Relaxed structures: Hf2TaS4Se2

One point defect at a time was put into Hf2TaS4Se2: S vacancy (site 2 of 4); Ta-on-Hf antisite (next to 6 S); Se-on-Ta antisite. The perfect cell has 36 atoms. Its lattice was held, and the atoms relaxed.

Hf2TaS4Se2 (P3m1), relaxed in r2SCAN+rVV10:
{"group": "P3m1", "cell": {"a": 3.587, "c": 18.017}, "sites": [["Hf", "1a", 0, 0, 0.0084], ["Hf", "1a", 0, 0, 0.3348], ["S", "1b", "1/3", "2/3", 0.0879], ["S", "1b", "1/3", "2/3", 0.4157], ["S", "1c", "2/3", "1/3", 0.2539], ["S", "1c", "2/3", "1/3", 0.5792], ["Se", "1b", "1/3", "2/3", 0.7463], ["Se", "1c", "2/3", "1/3", 0.9168], ["Ta", "1a", 0, 0, 0.657]]}

A neutral S vacancy (site 2 of 4) in Hf2TaS4Se2 (P3m1), 36-atom cell, relaxed in r2SCAN+rVV10:
{"group": "P3m1", "cell": {"a": 7.173, "c": 18.017}, "sites": [["Hf", "1b", "1/3", "2/3", 0.0109], ["Hf", "1b", "1/3", "2/3", 0.3345], ["Hf", "3d", 0.3334, 0.1667, 0.0087], ["Hf", "3d", 0.3335, 0.1667, 0.334], ["S", "1a", 0, 0, 0.2532], ["S", "1c", "2/3", "1/3", 0.0882], ["S", "1c", "2/3", "1/3", 0.415], ["S", "3d", 0.0005, 0.5002, 0.2533], ["S", "3d", 0.0021, 0.501, 0.5752], ["S", "3d", 0.1659, 0.3318, 0.0889], ["S", "3d", 0.1664, 0.3328, 0.4151], ["Se", "1a", 0, 0, 0.917], ["Se", "1c", "2/3", "1/3", 0.7678], ["Se", "3d", 0.0026, 0.5013, 0.9179], ["Se", "3d", 0.1619, 0.3238, 0.7369], ["Ta", "1b", "1/3", "2/3", 0.6588], ["Ta", "3d", 0.405, 0.2025, 0.6622]]}

A neutral S vacancy (site 2 of 4) in Hf2TaS4Se2 (P3m1), 36-atom cell, relaxed in rVV10:
{"group": "P3m1", "cell": {"a": 7.252, "c": 17.982}, "sites": [["Hf", "1b", "1/3", "2/3", 0.0119], ["Hf", "1b", "1/3", "2/3", 0.3348], ["Hf", "3d", 0.3334, 0.1667, 0.0093], ["Hf", "3d", 0.3335, 0.1667, 0.3342], ["S", "1a", 0, 0, 0.2523], ["S", "1c", "2/3", "1/3", 0.0897], ["S", "1c", "2/3", "1/3", 0.4161], ["S", "3d", 0.0006, 0.5003, 0.2525], ["S", "3d", 0.0018, 0.5009, 0.5732], ["S", "3d", 0.1658, 0.3317, 0.0904], ["S", "3d", 0.1663, 0.3325, 0.4165], ["Se", "1a", 0, 0, 0.9155], ["Se", "1c", "2/3", "1/3", 0.769], ["Se", "3d", 0.0032, 0.5016, 0.9165], ["Se", "3d", 0.1614, 0.3228, 0.7379], ["Ta", "1b", "1/3", "2/3", 0.6578], ["Ta", "3d", 0.4035, 0.2018, 0.6613]]}

A neutral Ta-on-Hf antisite (next to 6 S) in Hf2TaS4Se2 (P3m1), 36-atom cell, relaxed in r2SCAN+rVV10:
{"group": "P3m1", "cell": {"a": 7.173, "c": 18.017}, "sites": [["Hf", "1a", 0, 0, 0.0087], ["Hf", "3d", 0.0001, 0.5, 0.3349], ["Hf", "3d", 0.5, 0, 0.0088], ["S", "1b", "1/3", "2/3", 0.0885], ["S", "1b", "1/3", "2/3", 0.4159], ["S", "1c", "2/3", "1/3", 0.2539], ["S", "1c", "2/3", "1/3", 0.5786], ["S", "3d", 0.1624, 0.3249, 0.2545], ["S", "3d", 0.1666, 0.3331, 0.5787], ["S", "3d", 0.3248, 0.1624, 0.4153], ["S", "3d", 0.3332, 0.1666, 0.0883], ["Se", "1b", "1/3", "2/3", 0.7458], ["Se", "1c", "2/3", "1/3", 0.9172], ["Se", "3d", 0.1667, 0.3335, 0.9172], ["Se", "3d", 0.3335, 0.1667, 0.7458], ["Ta", "1a", 0, 0, 0.335], ["Ta", "1a", 0, 0, 0.6567], ["Ta", "3d", 0.0002, 0.5001, 0.6565]]}

A neutral Ta-on-Hf antisite (next to 6 S) in Hf2TaS4Se2 (P3m1), 36-atom cell, relaxed in rVV10:
{"group": "P3m1", "cell": {"a": 7.252, "c": 17.982}, "sites": [["Hf", "1a", 0, 0, 0.0095], ["Hf", "3d", 0, 0.5, 0.3347], ["Hf", "3d", 0.5, 0, 0.0097], ["S", "1b", "1/3", "2/3", 0.0902], ["S", "1b", "1/3", "2/3", 0.4168], ["S", "1c", "2/3", "1/3", 0.2527], ["S", "1c", "2/3", "1/3", 0.5768], ["S", "3d", 0.1626, 0.3251, 0.2532], ["S", "3d", 0.1666, 0.3331, 0.577], ["S", "3d", 0.3251, 0.1626, 0.4163], ["S", "3d", 0.3332, 0.1666, 0.09], ["Se", "1b", "1/3", "2/3", 0.7474], ["Se", "1c", "2/3", "1/3", 0.9159], ["Se", "3d", 0.1668, 0.3335, 0.9159], ["Se", "3d", 0.3335, 0.1668, 0.7474], ["Ta", "1a", 0, 0, 0.3348], ["Ta", "1a", 0, 0, 0.6561], ["Ta", "3d", 0.0002, 0.5001, 0.6558]]}

A neutral Se-on-Ta antisite in Hf2TaS4Se2 (P3m1), 36-atom cell, relaxed in r2SCAN+rVV10:
{"group": "P3m1", "cell": {"a": 7.173, "c": 18.017}, "sites": [["Hf", "1a", 0, 0, 0.0109], ["Hf", "1a", 0, 0, 0.3323], ["Hf", "3d", 0.0002, 0.5001, 0.3324], ["Hf", "3d", 0.5, 0.0001, 0.0115], ["S", "1b", "1/3", "2/3", 0.0909], ["S", "1b", "1/3", "2/3", 0.4131], ["S", "1c", "2/3", "1/3", 0.2518], ["S", "1c", "2/3", "1/3", 0.5698], ["S", "3d", 0.1608, 0.3216, 0.5753], ["S", "3d", 0.1667, 0.3334, 0.2516], ["S", "3d", 0.3324, 0.1662, 0.0906], ["S", "3d", 0.3331, 0.1666, 0.4131], ["Se", "1a", 0, 0, 0.7601], ["Se", "1b", "1/3", "2/3", 0.7367], ["Se", "1c", "2/3", "1/3", 0.9208], ["Se", "3d", 0.1672, 0.3344, 0.9197], ["Se", "3d", 0.3912, 0.1956, 0.738], ["Ta", "3d", 0.0203, 0.5101, 0.639]]}

A neutral Se-on-Ta antisite in Hf2TaS4Se2 (P3m1), 36-atom cell, relaxed in rVV10:
{"group": "P3m1", "cell": {"a": 7.252, "c": 17.982}, "sites": [["Hf", "1a", 0, 0, 0.0127], ["Hf", "1a", 0, 0, 0.3319], ["Hf", "3d", 0.0003, 0.5001, 0.3319], ["Hf", "3d", 0.5001, 0.0002, 0.013], ["S", "1b", "1/3", "2/3", 0.093], ["S", "1b", "1/3", "2/3", 0.4135], ["S", "1c", "2/3", "1/3", 0.2502], ["S", "1c", "2/3", "1/3", 0.5685], ["S", "3d", 0.1598, 0.3196, 0.5725], ["S", "3d", 0.1666, 0.3332, 0.2501], ["S", "3d", 0.3325, 0.1662, 0.0928], ["S", "3d", 0.3333, 0.1666, 0.4136], ["Se", "1a", 0, 0, 0.7665], ["Se", "1b", "1/3", "2/3", 0.7382], ["Se", "1c", "2/3", "1/3", 0.9201], ["Se", "3d", 0.1674, 0.3348, 0.9192], ["Se", "3d", 0.3907, 0.1954, 0.7382], ["Ta", "3d", 0.0244, 0.5122, 0.6371]]}
